Computed properties of AlCo2Cu5 (C2/m)

AlCo2Cu5 was modelled from RhNi2Cu5 (C2/m) by replacing Rh by Al, then replacing Ni by Co.

We optimised the atoms and lattice with plane-wave PBEsol in VASP, keeping the symmetry. We then ran r2SCAN (VASP) on the result. For comparison we relaxed it with the machine-learned potential PET-OMat-S.

Computing times, on virtual CPUs of a shared Intel Xeon server
Method | k-points | One run
PBEsol (VASP) | 11×11×6 | not given
r2SCAN (VASP) | 11×11×6 | not given
PET-OMat-S | n/a | under 1 s on 1 CPU
PBEsol+DMFT (w2dynamics) | 10×10×10 | 9.4 min on 16 CPUs
One run is the wall time to compute the 8-atom cell from scratch, at fixed geometry with those k-points, plus any analysis of its bands, orbitals and charges, which differs between methods. DMFT's k-points and times are for primitive cells, which can have fewer atoms, and one run covers its bands and all the iterations of its loop.

The density of states is a broadened average over interpolated bands, and can be 20% or more from the value at the Fermi level itself. The spins were started parallel, and another order may lie lower.

Property | PBEsol | PET-OMat-S | r2SCAN
Formation energy (eV/atom) | 0.021 | 0.017 | n/a
Spin moment per atom (μB) | 0.22 | n/a | 0.41
Volume per atom (Å³) | 11.33 | 11.75 | n/a
Bulk modulus (GPa) | n/a | 145 | n/a
Density of states at E_F (states/eV per atom) | 0.90 | n/a | 0.39

It has no band gap in PBEsol, and the states at the Fermi level are mainly Co d. The force field EAM disagrees on the bulk modulus, giving 92 GPa. Dynamical mean-field theory (PBEsol+DMFT in w2dynamics; U = 7.3 eV and J = 0.88 eV on Co d) describes the paramagnet at 600 K. Such results depend on U and J. The paramagnet is a Fermi liquid. It has a mass enhancement of 2.2 and unscreened d moments of up to 0.8 μB.

At 0 K, PET-OMat-S finds no imaginary vibration in a supercell of 32 atoms. In PBEsol it is unstable against its elements.

The crystal is monoclinic (C2/m). Its primitive cell in extended XYZ format, in Å:
8
Lattice="3.9984 -1.7829 0.0007 3.9984 1.7829 0.0007 -3.1481 0 6.3553" pbc="T T T"
Co 1.616 0 4.796
Co 3.233 0 1.561
Cu -1.574 0 3.178
Cu -0.772 0 5.526
Cu 5.62 0 0.831
Cu 0.833 0 2.414
Cu 4.016 0 3.943
Al 0 0 0